Relaxed structures from a DFT study of Pt on Ga's site in Ga2O3 (C2/m); octahedral Ga site

They can include metastable forms, forms that only their symmetry keeps from distorting, and reference structures, such as a clean host or a free molecule. Many lattices were held, and may come from another functional.

A supercell with the defect (35 Ga, 54 O and 1 Pt atoms, charge +1), relaxed in r2SCAN:
90
Lattice="0 9.1397 0 7.5287 4.5699 -5.651 -10.8849 0 -5.6579" pbc="T T T"
O -3.654 6.096 -9.931
O -3.651 9.139 -9.92
O -3.654 12.182 -9.932
Ga -2.692 4.569 -9.605
Ga -2.652 7.617 -9.642
Ga -2.652 10.661 -9.643
O -5.918 4.57 -9.105
O 0.219 6.116 -9.104
O -5.929 7.62 -9.103
O 0.2 9.14 -9.086
O -5.927 10.661 -9.102
O 0.22 12.163 -9.103
O -2.167 4.569 -7.854
O -2.185 7.613 -7.863
O -2.185 10.664 -7.863
Ga -5.45 4.57 -7.332
Ga 0.701 6.089 -7.299
Ga -5.416 7.616 -7.349
Ga 0.69 9.14 -7.308
Ga -5.416 10.664 -7.348
Ga 0.702 12.191 -7.299
O -4.452 3.052 -7.028
O 1.696 4.57 -7.05
O -4.453 6.089 -7.028
O 1.687 7.616 -7.043
O -4.458 9.14 -6.992
O 1.687 10.664 -7.043
Ga -8.72 1.55 -6.744
Ga -2.534 3.045 -6.694
Ga -8.692 4.569 -6.711
Ga 3.608 4.569 -6.701
Ga -2.535 6.093 -6.693
Ga -8.719 7.588 -6.745
Ga 3.599 7.619 -6.693
Ga -2.528 9.139 -6.7
Ga 3.6 10.658 -6.694
O -6.788 1.539 -6.016
O -0.644 3.044 -6.01
O -6.787 4.569 -6.013
O 5.488 4.569 -6.003
O -0.643 6.093 -6.009
O -6.787 7.6 -6.015
O 5.488 7.619 -6.001
O -0.646 9.139 -6.005
O 5.489 10.659 -6.001
O -8.843 3.042 -5.308
O -2.706 4.569 -5.299
O -8.843 6.098 -5.309
O 3.428 6.092 -5.301
O -2.704 7.613 -5.3
O -8.865 9.14 -5.292
O 3.427 9.139 -5.296
O -2.705 10.664 -5.3
O 3.428 12.186 -5.301
Pt -6.953 9.14 -4.688
Ga -6.95 3.089 -4.614
Ga -0.817 4.569 -4.601
Ga -6.95 6.05 -4.614
Ga 5.317 6.094 -4.61
Ga -0.81 7.617 -4.603
Ga 5.324 9.14 -4.613
Ga -0.81 10.661 -4.603
Ga 5.317 12.186 -4.61
O -5.045 3.049 -4.278
O 1.096 4.568 -4.28
O -5.044 6.089 -4.278
O 1.1 7.616 -4.266
O 1.1 10.661 -4.266
O -5.003 9.139 -4.217
Ga -4.014 1.551 -3.973
Ga 2.095 3.048 -3.994
Ga -4.036 4.569 -3.984
Ga 2.095 6.089 -3.995
Ga -4.014 7.587 -3.973
Ga 2.099 9.138 -3.981
O -1.182 9.139 -3.451
O -1.181 3.045 -3.45
O -1.181 6.094 -3.449
O -3.556 1.528 -2.2
O 2.576 3.052 -2.213
O -3.57 4.568 -2.207
O 2.576 6.085 -2.214
O -3.556 7.609 -2.2
O 2.556 9.139 -2.189
Ga -0.72 3.051 -1.672
Ga -0.719 6.088 -1.672
Ga -0.724 9.14 -1.675
O 0.275 1.523 -1.377
O 0.289 4.57 -1.382
O 0.276 7.617 -1.378

A supercell with the defect (63 Ga, 96 O and 1 Pt atoms, charge +1), relaxed in r2SCAN:
160
Lattice="0 -12.1863 0 10.8849 0 5.6579 -2.7817 -6.0931 11.3065" pbc="T T T"
O -0.295 -10.66 1.371
O -0.291 -7.616 1.378
O -0.291 -4.57 1.377
O -0.295 -1.527 1.371
Ga 0.664 -12.186 1.703
Ga 0.704 -9.138 1.666
Ga 0.703 -6.093 1.669
Ga 0.704 -3.049 1.666
O 3.584 -10.636 2.2
O 3.565 -7.608 2.216
O 3.565 -4.579 2.216
O 3.584 -1.55 2.2
O 1.188 -9.144 3.44
O 1.179 -6.092 3.445
O 1.189 -3.041 3.44
O 1.199 -12.186 3.451
Ga 4.057 -10.665 4.007
Ga 4.047 -7.612 3.994
Ga 4.047 -4.574 3.993
Ga 4.057 -1.521 4.007
O 5.05 -12.186 4.257
O 5.043 -9.139 4.263
O 5.045 -6.093 4.282
O 5.043 -3.047 4.263
Ga 0.819 -13.711 4.61
Ga 6.96 -12.186 4.617
Ga 0.819 -10.66 4.61
Ga 6.956 -9.134 4.62
Ga 0.82 -7.617 4.6
Ga 6.959 -6.093 4.612
Ga 0.82 -4.568 4.6
Ga 6.956 -3.052 4.62
O 2.713 -13.708 5.296
O 8.842 -12.186 5.307
O 2.713 -10.663 5.296
O 8.843 -9.137 5.308
O 2.71 -7.616 5.299
O 8.846 -6.093 5.304
O 2.71 -4.569 5.299
O 8.843 -3.05 5.308
O 0.653 -12.186 6.008
O 6.78 -10.663 6.014
O 0.655 -9.141 6.004
O 6.785 -7.615 6.014
O 0.653 -6.093 6.009
O 6.785 -4.57 6.014
O 0.655 -3.045 6.004
O 6.78 -1.523 6.014
Ga 2.54 -12.186 6.705
Ga 8.671 -10.66 6.709
Ga 2.543 -9.14 6.698
Ga 8.68 -7.615 6.709
Ga 2.542 -6.093 6.689
Ga 8.68 -4.572 6.709
Ga 2.543 -3.047 6.698
Ga 8.671 -1.527 6.709
O -1.684 -13.71 7.029
O 4.452 -12.186 7.026
O -1.684 -10.664 7.029
O 4.451 -9.137 7.033
O -1.678 -7.617 7.045
O 4.447 -6.093 7.048
O -1.678 -4.571 7.045
O 4.451 -3.048 7.033
Ga -0.684 -15.229 7.309
Ga 5.447 -13.709 7.328
Ga -0.687 -12.187 7.316
Ga 5.447 -10.662 7.328
Ga -0.684 -9.145 7.308
Ga 5.451 -7.615 7.325
Ga -0.678 -6.094 7.322
Ga 5.451 -4.571 7.325
O 2.183 -13.712 7.86
O 8.327 -12.186 7.866
O 2.183 -10.661 7.86
O 8.319 -9.138 7.868
O 2.176 -7.613 7.86
O 8.322 -6.093 7.869
O 2.175 -4.573 7.86
O 8.319 -3.048 7.868
O -0.207 -15.226 9.091
O 5.917 -13.709 9.104
O -0.214 -12.187 9.096
O 5.917 -10.663 9.104
O -0.207 -9.148 9.091
O 5.903 -7.614 9.107
O -0.228 -6.094 9.117
O 5.904 -4.571 9.107
Ga 2.657 -13.705 9.634
Ga 8.79 -12.186 9.646
Ga 2.657 -10.667 9.634
Ga 8.797 -9.141 9.643
Ga 2.687 -7.618 9.615
Ga 8.802 -6.093 9.644
Ga 2.687 -4.568 9.615
Ga 8.797 -3.045 9.643
O 3.648 -15.229 9.94
O 9.796 -13.706 9.926
O 3.65 -12.186 9.932
O 9.796 -10.665 9.926
O 3.648 -9.143 9.941
O 9.795 -7.619 9.936
O 9.795 -4.567 9.936
O 3.64 -6.093 9.978
Ga -0.618 -16.727 10.22
Ga -0.617 -7.648 10.219
Ga 5.57 -15.229 10.265
Ga -0.584 -13.701 10.253
Ga 5.565 -12.186 10.264
Ga -0.584 -10.672 10.253
Ga 5.57 -9.143 10.265
Ga 5.574 -6.092 10.27
O 1.314 -16.74 10.946
O 1.317 -13.71 10.949
O 1.317 -10.663 10.949
O 1.315 -7.633 10.946
O 7.46 -15.234 10.954
O 7.455 -12.186 10.955
O 7.46 -9.138 10.954
O 7.462 -6.093 10.954
O -0.74 -15.239 11.655
O 5.396 -13.709 11.666
O -0.74 -12.186 11.66
O 5.396 -10.663 11.666
O -0.74 -9.134 11.654
O 5.399 -7.617 11.667
O -0.76 -6.093 11.671
O 5.399 -4.569 11.667
Ga 1.156 -15.177 12.346
Ga 1.156 -9.196 12.345
Pt 1.152 -6.093 12.274
Ga 7.288 -13.709 12.358
Ga 1.148 -12.186 12.356
Ga 7.288 -10.665 12.358
Ga 7.298 -7.618 12.354
Ga 7.298 -4.569 12.354
O 3.062 -15.228 12.687
O 3.057 -12.186 12.689
O 3.062 -9.144 12.687
O 3.102 -6.093 12.75
Ga 4.09 -16.726 12.994
Ga 4.065 -13.703 12.98
Ga 4.065 -10.67 12.98
Ga 4.09 -7.647 12.994
O 6.926 -15.235 13.514
O 6.929 -12.187 13.518
O 6.926 -9.139 13.514
O 6.926 -6.094 13.51
O 4.543 -16.751 14.768
O 4.532 -13.709 14.757
O 4.532 -10.662 14.757
O 4.544 -7.621 14.768
Ga 7.382 -15.227 15.293
Ga 7.397 -12.187 15.296
Ga 7.382 -9.147 15.293
Ga 7.375 -6.094 15.288
O 8.376 -16.757 15.585
O 8.395 -13.712 15.582
O 8.395 -10.661 15.582
O 8.376 -7.617 15.585

A supercell with the defect (35 Ga, 54 O and 1 Pt atoms, charge +1), relaxed in HSE06:
90
Lattice="0 9.1259 0 7.529 4.563 -5.6313 -10.8985 0 -5.6559" pbc="T T T"
O -3.66 6.086 -9.919
O -3.658 9.126 -9.91
O -3.66 12.165 -9.919
Ga -2.706 4.563 -9.591
Ga -2.669 7.606 -9.629
Ga -2.67 10.646 -9.629
O -5.908 4.564 -9.086
O 0.241 6.096 -9.086
O -5.918 7.608 -9.084
O 0.213 9.127 -9.062
O -5.917 10.645 -9.084
O 0.242 12.157 -9.086
O -2.212 7.602 -7.852
O -2.212 10.649 -7.852
O -2.198 4.563 -7.842
Ga -5.451 4.564 -7.316
Ga 0.703 6.079 -7.281
Ga -5.417 7.606 -7.333
Ga 0.693 9.127 -7.286
Ga -5.417 10.647 -7.333
Ga 0.703 12.174 -7.281
O -4.464 3.046 -7.012
O 1.689 4.564 -7.025
O -4.465 6.081 -7.012
O 1.679 7.604 -7.023
O -4.465 9.126 -6.983
O 1.679 10.65 -7.023
Ga -8.732 1.548 -6.743
Ga -2.542 3.041 -6.684
Ga -8.704 4.563 -6.708
Ga 3.604 4.563 -6.686
Ga -2.542 6.085 -6.683
Ga -8.732 7.578 -6.742
Ga 3.596 7.608 -6.68
Ga -2.534 9.126 -6.691
Ga 3.596 10.644 -6.68
O -6.797 1.522 -6.013
O -0.651 3.04 -6.009
O -6.798 4.563 -6.014
O 5.486 4.563 -5.995
O -0.65 6.084 -6.007
O -6.797 7.604 -6.012
O 5.487 7.608 -5.993
O -0.653 9.126 -6.002
O 5.487 10.644 -5.993
O -8.849 3.035 -5.296
O -2.709 4.563 -5.28
O -8.849 6.091 -5.296
O 3.431 6.084 -5.277
O -2.71 7.602 -5.281
O -8.861 9.126 -5.275
O 3.428 9.126 -5.273
O -2.71 10.648 -5.281
O 3.431 12.168 -5.277
Pt -6.959 9.126 -4.69
Ga -6.958 3.084 -4.605
Ga -0.819 4.563 -4.589
Ga -6.958 6.043 -4.605
Ga 5.32 6.085 -4.592
Ga -0.813 7.605 -4.59
Ga 5.326 9.126 -4.597
Ga -0.813 10.646 -4.59
Ga 5.32 12.168 -4.592
O -5.05 3.045 -4.279
O 1.097 4.562 -4.273
O -5.05 6.08 -4.279
O 1.101 7.604 -4.261
O 1.101 10.646 -4.261
O -5.019 9.126 -4.228
Ga -4.033 1.547 -3.975
Ga 2.086 3.044 -3.989
Ga -4.05 4.563 -3.984
Ga 2.086 6.081 -3.989
Ga -4.033 7.579 -3.975
Ga 2.089 9.125 -3.977
O -1.161 3.042 -3.439
O -1.161 6.085 -3.438
O -1.163 9.126 -3.439
O -3.584 1.526 -2.206
O 2.558 3.047 -2.21
O -3.595 4.563 -2.211
O 2.558 6.078 -2.21
O -3.584 7.6 -2.206
O 2.536 9.125 -2.188
Ga -0.711 3.047 -1.664
Ga -0.711 6.079 -1.664
Ga -0.715 9.126 -1.668
O 0.276 1.521 -1.37
O 0.289 4.563 -1.374
O 0.276 7.605 -1.37

A supercell with the defect (35 Ga, 54 O and 1 Pt atoms, charge +1), relaxed in PBEsol:
90
Lattice="0 9.148 0 7.5225 4.574 -5.6366 -10.8866 0 -5.6577" pbc="T T T"
O -3.657 6.101 -9.919
O -3.656 9.148 -9.906
O -3.656 12.195 -9.92
Ga -2.696 4.574 -9.591
Ga -2.66 7.624 -9.631
Ga -2.66 10.671 -9.63
O -5.929 4.576 -9.095
O 0.208 6.114 -9.096
O -5.94 7.628 -9.093
O 0.185 9.149 -9.071
O -5.937 10.671 -9.092
O 0.21 12.183 -9.095
O -2.181 7.62 -7.854
O -2.18 10.674 -7.854
O -2.164 4.574 -7.843
Ga -5.448 4.575 -7.326
Ga 0.7 6.094 -7.292
Ga -5.415 7.625 -7.342
Ga 0.689 9.149 -7.297
Ga -5.414 10.673 -7.341
Ga 0.701 12.204 -7.292
O -4.456 3.054 -7.021
O 1.691 4.575 -7.036
O -4.457 6.097 -7.021
O 1.681 7.623 -7.035
O -4.459 9.149 -6.985
O 1.682 10.675 -7.035
Ga -8.72 1.551 -6.747
Ga -2.537 3.048 -6.689
Ga -8.693 4.573 -6.711
Ga 3.604 4.573 -6.693
Ga -2.537 6.099 -6.689
Ga -8.72 7.596 -6.747
Ga 3.595 7.626 -6.686
Ga -2.529 9.147 -6.696
Ga 3.596 10.669 -6.686
O -6.788 1.532 -6.007
O -0.646 3.047 -6.003
O -6.787 4.574 -6.009
O 5.485 4.574 -5.99
O -0.644 6.099 -6.002
O -6.788 7.616 -6.006
O 5.485 7.626 -5.987
O -0.648 9.147 -5.996
O 5.486 10.669 -5.987
O -8.844 3.045 -5.309
O -2.708 4.574 -5.294
O -8.844 6.104 -5.309
O 3.425 6.099 -5.292
O -2.708 7.621 -5.295
O -8.856 9.149 -5.29
O 3.423 9.149 -5.287
O -2.709 10.674 -5.295
O 3.425 12.198 -5.292
Pt -6.954 9.148 -4.689
Ga -6.951 3.092 -4.607
Ga -0.818 4.574 -4.592
Ga -6.951 6.057 -4.607
Ga 5.314 6.1 -4.595
Ga -0.813 7.624 -4.593
Ga 5.32 9.149 -4.6
Ga -0.813 10.672 -4.593
Ga 5.314 12.198 -4.595
O -5.045 3.053 -4.275
O 1.095 4.573 -4.27
O -5.044 6.093 -4.275
O 1.099 7.622 -4.258
O 1.099 10.671 -4.258
O -5.013 9.147 -4.214
Ga -4.023 1.551 -3.971
Ga 2.09 3.051 -3.987
Ga -4.039 4.573 -3.98
Ga 2.09 6.095 -3.987
Ga -4.023 7.595 -3.972
Ga 2.092 9.147 -3.975
O -1.188 3.05 -3.445
O -1.188 6.1 -3.445
O -1.189 9.149 -3.446
O -3.549 1.529 -2.203
O 2.584 3.055 -2.209
O -3.561 4.573 -2.207
O 2.584 6.091 -2.209
O -3.549 7.617 -2.203
O 2.561 9.147 -2.187
Ga -0.715 3.055 -1.671
Ga -0.715 6.094 -1.671
Ga -0.72 9.148 -1.675
O 0.275 1.525 -1.376
O 0.289 4.575 -1.381
O 0.276 7.624 -1.376
